Relaxed structures: SrV3O7

In SrV3O7, one V atom in 12 (10-fold site) was replaced by Fe, In or Sb. All runs used one cell of 44 atoms, in which the atoms and the lattice relaxed.

SrV3O7 (Pmmn), spin-polarized, relaxed in r2SCAN:
{"group": "Pmmn", "origin": 2, "cell": {"a": 5.273, "b": 10.441, "c": 5.432}, "sites": [["O", "2b", 0.25, 0.75, 0.1101], ["O", "4e", 0.25, 0.0497, 0.9133], ["O", "8g", 0.0139, 0.6199, 0.5384], ["Sr", "2a", 0.25, 0.25, 0.1456], ["V", "2b", 0.25, 0.75, 0.4089], ["V", "4e", 0.25, 0.0172, 0.6226]]}

SrV3O7 (Pmmn), spin-polarized, relaxed in PBEsol:
{"group": "Pmmn", "origin": 2, "cell": {"a": 5.244, "b": 10.382, "c": 5.439}, "sites": [["O", "2b", 0.25, 0.75, 0.1124], ["O", "4e", 0.25, 0.052, 0.9116], ["O", "8g", 0.0145, 0.6198, 0.5406], ["Sr", "2a", 0.25, 0.25, 0.1456], ["V", "2b", 0.25, 0.75, 0.4112], ["V", "4e", 0.25, 0.0184, 0.6211]]}

SrV3O7 (Pmmn), spin-polarized, relaxed in r2SCAN+rVV10:
{"group": "Pmmn", "origin": 2, "cell": {"a": 5.265, "b": 10.462, "c": 5.218}, "sites": [["O", "2b", 0.25, 0.75, 0.0851], ["O", "4e", 0.25, 0.0424, 0.9325], ["O", "8g", 0.0139, 0.6205, 0.53], ["Sr", "2a", 0.25, 0.25, 0.1456], ["V", "2b", 0.25, 0.75, 0.3969], ["V", "4e", 0.25, 0.0146, 0.6281]]}

Fe substituting for V (10-fold site) in SrV3O7 (Pmmn), 1 in 12, spin-polarized, relaxed in r2SCAN:
44
Lattice="-5.2766 0.0092 -5.4274 5.2766 0.0092 -5.4274 0 -10.4394 0.0172" pbc="T T T"
O 0.009 -2.051 -10.372
O 0.054 -8.318 -10.349
V 0.015 -7.995 -8.775
V 0.005 -2.409 -8.797
O -1.244 -3.837 -8.363
O -1.246 -6.575 -8.336
O 1.204 -6.538 -8.35
O 1.245 -3.839 -8.342
O 1.349 -9.133 -7.965
O -1.387 -9.072 -7.945
O -1.391 -1.341 -7.924
O 1.407 -1.335 -7.931
V -0.016 -5.202 -7.643
V -2.638 -7.639 -7.49
V -2.638 -2.785 -7.483
V 2.638 -2.783 -7.476
Fe 2.638 -7.593 -7.444
Sr 0.014 -10.417 -6.199
O -0.025 -5.192 -6.019
O -2.638 -7.323 -5.909
O -2.638 -3.136 -5.907
O 2.638 -3.109 -5.899
O 2.638 -7.319 -5.756
O -0.054 -8.327 -4.921
O -0.009 -2.061 -4.944
O -2.638 -10.43 -4.761
O 2.638 -0.033 -4.837
Sr 2.638 -5.256 -4.675
Sr -2.638 -5.232 -4.631
V -0.005 -2.418 -3.37
V -0.015 -8.004 -3.348
V 2.638 -0.007 -3.216
V -2.638 -10.401 -3.146
O 1.246 -6.584 -2.909
O -1.204 -6.547 -2.922
O -1.245 -3.848 -2.915
O 1.244 -3.847 -2.935
O -1.349 -9.143 -2.538
O 1.387 -9.081 -2.517
O 1.391 -1.35 -2.496
O -1.407 -1.344 -2.504
V 0.016 -5.211 -2.216
Sr -0.014 -10.426 -0.771
O 0.025 -5.201 -0.592

Fe substituting for V (10-fold site) in SrV3O7 (Pmmn), 1 in 12, spin-polarized, relaxed in PBEsol:
44
Lattice="-5.2467 0.0138 -5.4222 5.2467 0.0138 -5.4222 0 -10.3986 0.0261" pbc="T T T"
O 0.058 -8.288 -10.323
O 0.014 -2.009 -10.349
V 0.005 -2.378 -8.774
V 0.022 -7.959 -8.746
O 1.191 -6.492 -8.358
O -1.236 -3.812 -8.365
O -1.243 -6.538 -8.328
O 1.235 -3.814 -8.343
O 1.325 -9.103 -7.942
O -1.383 -9.027 -7.918
O -1.387 -1.331 -7.898
O 1.4 -1.332 -7.901
V -0.015 -5.173 -7.65
V -2.623 -7.592 -7.49
V -2.623 -2.779 -7.486
V 2.623 -2.778 -7.476
Fe 2.623 -7.557 -7.436
Sr 0.015 -10.365 -6.177
O -0.009 -5.169 -6.024
O -2.623 -7.274 -5.907
O -2.623 -3.147 -5.912
O 2.623 -3.116 -5.899
O 2.623 -7.287 -5.754
O -0.058 -8.302 -4.901
O -0.014 -2.023 -4.926
O 2.623 -0.031 -4.82
O -2.623 -10.384 -4.74
Sr 2.623 -5.244 -4.683
Sr -2.623 -5.215 -4.618
V -0.005 -2.391 -3.351
V -0.022 -7.973 -3.324
V 2.623 -0.003 -3.197
V -2.623 -10.353 -3.122
O 1.243 -6.552 -2.906
O -1.191 -6.506 -2.936
O -1.235 -3.828 -2.921
O 1.236 -3.826 -2.942
O -1.325 -9.117 -2.52
O 1.383 -9.041 -2.495
O -1.4 -1.346 -2.479
O 1.387 -1.345 -2.476
V 0.015 -5.187 -2.228
Sr -0.015 -10.378 -0.755
O 0.009 -5.182 -0.601

Fe substituting for V (10-fold site) in SrV3O7 (Pmmn), 1 in 12, spin-polarized, relaxed in r2SCAN+rVV10:
44
Lattice="-5.2718 0.0103 -5.1819 5.2718 0.0103 -5.1819 0 -10.47 0.0186" pbc="T T T"
O 0.063 -8.246 -9.993
O 0.007 -2.14 -10.016
V 0.018 -7.984 -8.408
V 0.005 -2.445 -8.431
O -1.238 -6.581 -7.913
O 1.209 -6.553 -7.91
O -1.243 -3.853 -7.936
O 1.244 -3.855 -7.916
O 1.346 -9.163 -7.651
O -1.385 -9.103 -7.644
O -1.391 -1.336 -7.615
O 1.404 -1.332 -7.62
V -0.013 -5.214 -7.225
V -2.636 -7.686 -7.142
Fe 2.636 -7.658 -7.052
V -2.636 -2.762 -7.112
V 2.636 -2.759 -7.104
Sr 0.003 -10.444 -5.913
O -2.636 -7.424 -5.553
O -0.021 -5.207 -5.597
O -2.636 -3.064 -5.526
O 2.636 -3.037 -5.518
O 2.636 -7.432 -5.354
O -0.063 -8.256 -4.811
O -0.007 -2.151 -4.834
O 2.636 -0.038 -4.772
O -2.636 0.009 -4.708
Sr 2.636 -5.268 -4.46
Sr -2.636 -5.253 -4.415
V -0.018 -7.995 -3.226
V -0.005 -2.455 -3.249
V -2.636 -10.435 -3.069
V 2.636 -0.007 -3.147
O 1.243 -3.863 -2.754
O -1.209 -6.563 -2.728
O 1.238 -6.591 -2.731
O -1.244 -3.865 -2.734
O -1.346 -9.173 -2.469
O 1.385 -9.114 -2.462
O -1.404 -1.342 -2.438
O 1.391 -1.346 -2.433
V 0.013 -5.224 -2.043
Sr -0.003 -10.454 -0.731
O 0.021 -5.217 -0.415

Fe substituting for V (10-fold site) in SrV3O7 (Pmmn), 1 in 12, spin-polarized, relaxed in HSE06:
44
Lattice="-5.2947 0.0044 -5.6726 5.2947 0.0044 -5.6726 0 -10.3448 0.0089" pbc="T T T"
O 0.038 -8.377 -10.719
O 0.024 -1.926 -10.706
V -0.007 -7.961 -9.176
V 0 -2.359 -9.164
O -1.26 -6.53 -8.78
O 1.204 -6.507 -8.792
O -1.248 -3.796 -8.806
O 1.249 -3.792 -8.771
O 1.382 -9.09 -8.297
O -1.392 -8.993 -8.238
O -1.391 -1.348 -8.223
O 1.428 -1.316 -8.24
V -0.021 -5.166 -8.087
V -2.647 -7.545 -7.859
V -2.647 -2.803 -7.864
Fe 2.647 -7.46 -7.803
V 2.647 -2.796 -7.85
Sr 0.025 -10.328 -6.498
O -0.042 -5.149 -6.487
O -2.647 -7.156 -6.305
O -2.647 -3.221 -6.318
O 2.647 -3.182 -6.302
O 2.647 -7.153 -6.125
O -0.038 -8.381 -5.047
O -0.024 -1.931 -5.033
Sr 2.647 -5.218 -4.884
O 2.647 -0.035 -4.867
Sr -2.647 -5.196 -4.841
O -2.647 -10.33 -4.737
V 0.007 -7.966 -3.504
V 0 -2.364 -3.491
V 2.647 -0.005 -3.267
V -2.647 -10.288 -3.16
O -1.204 -6.511 -3.12
O 1.26 -6.534 -3.107
O -1.249 -3.796 -3.098
O 1.248 -3.8 -3.134
O -1.382 -9.094 -2.624
O 1.392 -8.997 -2.565
O 1.391 -1.353 -2.55
O -1.428 -1.321 -2.568
V 0.021 -5.171 -2.415
Sr -0.025 -10.332 -0.826
O 0.042 -5.153 -0.814

In substituting for V (10-fold site) in SrV3O7 (Pmmn), 1 in 12, spin-polarized, relaxed in r2SCAN:
44
Lattice="-5.3262 -0.0112 -5.1127 5.3262 -0.0112 -5.1127 0 -10.5825 -0.0189" pbc="T T T"
O 0.237 -8.337 -9.908
O -0.01 -2.22 -9.921
V 0.064 -8.098 -8.322
V -0.002 -2.518 -8.335
O -1.137 -6.588 -7.909
O -1.253 -3.907 -7.801
O 1.254 -3.95 -7.848
O -1.404 -9.243 -7.711
O 1.259 -6.694 -7.675
V -2.663 -7.755 -7.598
O 1.34 -9.31 -7.472
O -1.42 -1.385 -7.545
O 1.408 -1.41 -7.549
V 0.018 -5.292 -7.136
V 2.663 -2.818 -7.079
V -2.663 -2.814 -6.997
In 2.663 -7.903 -6.512
O -2.663 -7.424 -6.012
Sr -0.115 -10.591 -5.879
O -0.038 -5.291 -5.509
O 2.663 -3.05 -5.486
O -2.663 -3.164 -5.42
O -0.237 -8.326 -4.796
O 0.01 -2.208 -4.808
O 2.663 -0.058 -4.81
O -2.663 -10.554 -4.686
O 2.663 -7.578 -4.562
Sr -2.663 -5.463 -4.385
Sr 2.663 -5.183 -4.37
V -0.064 -8.087 -3.209
V 0.002 -2.506 -3.222
V 2.663 -0.048 -3.184
V -2.663 -0.009 -3.038
O 1.137 -6.577 -2.796
O -1.254 -3.939 -2.735
O 1.253 -3.895 -2.688
O 1.404 -9.232 -2.598
O -1.259 -6.683 -2.562
O -1.34 -9.299 -2.359
O -1.408 -1.399 -2.437
O 1.42 -1.373 -2.433
V -0.018 -5.281 -2.023
Sr 0.115 -10.58 -0.767
O 0.038 -5.28 -0.396

In substituting for V (10-fold site) in SrV3O7 (Pmmn), 1 in 12, spin-polarized, relaxed in PBEsol:
44
Lattice="-5.2864 0.0007 -5.088 5.2864 0.0007 -5.088 0 -10.5627 0.0058" pbc="T T T"
O 0.198 -8.269 -9.822
O -0.021 -2.15 -9.845
V -0.001 -2.457 -8.258
V 0.002 -8.03 -8.236
O -1.127 -6.506 -7.898
O -1.236 -3.858 -7.762
O 1.241 -3.909 -7.829
O -1.335 -9.285 -7.654
O 1.253 -6.656 -7.623
O -1.414 -1.375 -7.462
O 1.409 -1.381 -7.491
O 1.321 -9.264 -7.414
V 0.019 -5.258 -7.112
V 2.643 -2.817 -7.079
V -2.643 -2.815 -6.95
In 2.643 -7.856 -6.476
O -2.643 -7.457 -6.027
Sr -0.101 -10.523 -5.797
O -0.053 -5.259 -5.482
O 2.643 -3.08 -5.49
O -2.643 -3.198 -5.38
O 0.021 -2.151 -4.756
O 2.643 -0.098 -4.751
O -0.198 -8.27 -4.734
O -2.643 -10.517 -4.63
O 2.643 -7.609 -4.507
Sr -2.643 -5.529 -4.418
Sr 2.643 -5.184 -4.317
V 0.001 -2.457 -3.17
V -0.002 -8.03 -3.147
V 2.643 -0.034 -3.125
V -2.643 -10.536 -2.999
O 1.127 -6.507 -2.81
O -1.241 -3.909 -2.741
O 1.236 -3.859 -2.674
O 1.335 -9.286 -2.566
V 2.643 -7.813 -2.543
O -1.253 -6.656 -2.535
O -1.409 -1.382 -2.403
O 1.414 -1.375 -2.374
O -1.321 -9.264 -2.326
V -0.019 -5.259 -2.024
Sr 0.101 -10.524 -0.709
O 0.053 -5.26 -0.394

In substituting for V (10-fold site) in SrV3O7 (Pmmn), 1 in 12, spin-polarized, relaxed in r2SCAN+rVV10:
44
Lattice="-5.326 -0.0149 -4.9234 5.326 -0.0149 -4.9234 0 -10.5982 -0.0257" pbc="T T T"
O 0.148 -8.306 -9.644
O -0.007 -2.303 -9.646
V -0.001 -2.553 -8.05
V 0.036 -8.094 -8.047
O -1.159 -6.606 -7.533
O 1.258 -3.961 -7.517
O -1.251 -3.926 -7.473
O -1.401 -9.274 -7.427
O 1.249 -6.704 -7.396
O 1.337 -9.333 -7.282
V -2.663 -7.8 -7.254
O -1.418 -1.392 -7.309
O 1.407 -1.41 -7.316
V 0.022 -5.307 -6.824
V 2.663 -2.8 -6.794
V -2.663 -2.8 -6.72
In 2.663 -7.955 -6.298
O -2.663 -7.532 -5.652
Sr -0.086 -0.02 -5.639
O -0.01 -5.3 -5.194
O 2.663 -2.987 -5.193
O -2.663 -3.099 -5.134
O -2.663 -10.585 -4.656
O -0.148 -8.291 -4.72
O 0.007 -2.288 -4.722
O 2.663 -0.014 -4.729
O 2.663 -7.595 -4.361
Sr -2.663 -5.45 -4.227
Sr 2.663 -5.203 -4.214
V -0.036 -8.079 -3.124
V 0.001 -2.539 -3.127
V 2.663 -0.043 -3.096
V -2.663 -0.015 -3
O 1.159 -6.591 -2.61
O -1.258 -3.946 -2.593
O 1.401 -9.26 -2.503
O -1.249 -6.689 -2.472
O 1.251 -3.911 -2.549
O -1.337 -9.318 -2.359
O -1.407 -1.395 -2.393
O 1.418 -1.377 -2.386
V -0.022 -5.292 -1.9
Sr 0.086 -0.005 -0.715
O 0.01 -5.285 -0.27
